Relaxed structures: BeSO4

In BeSO4, every S atom was replaced by Se or Te. Each began in the structure of BeSO4, and the atoms and the lattice relaxed within its symmetry.

BeTeO4 (I-4), relaxed in LDA (VASP):
{"group": "I-4", "cell": {"a": 4.857, "c": 7.148}, "sites": [["Be", "2d", 0, 0.5, 0.75], ["O", "8g", 0.169, 0.2713, 0.8649], ["Te", "2a", 0, 0, 0]]}

BeSeO4 (I-4), held on the lattice of BeSO4, relaxed in r2SCAN (our DFT code):
{"group": "I-4", "cell": {"a": 4.493, "c": 6.914}, "sites": [["Be", "2d", 0, 0.5, 0.75], ["O", "8g", 0.1762, 0.2505, 0.8715], ["Se", "2a", 0, 0, 0]]}

BeSeO4 (I-4), held on the lattice of BeSO4, relaxed in PBEsol (our DFT code):
{"group": "I-4", "cell": {"a": 4.536, "c": 6.925}, "sites": [["Be", "2d", 0, 0.5, 0.75], ["O", "8g", 0.1747, 0.2511, 0.871], ["Se", "2a", 0, 0, 0]]}

BeSeO4 (I-4), held on the lattice of BeSO4, relaxed in LDA (VASP):
{"group": "I-4", "cell": {"a": 4.43, "c": 6.869}, "sites": [["Be", "2d", 0, 0.5, 0.75], ["O", "8g", 0.1846, 0.2534, 0.8705], ["Se", "2a", 0, 0, 0]]}
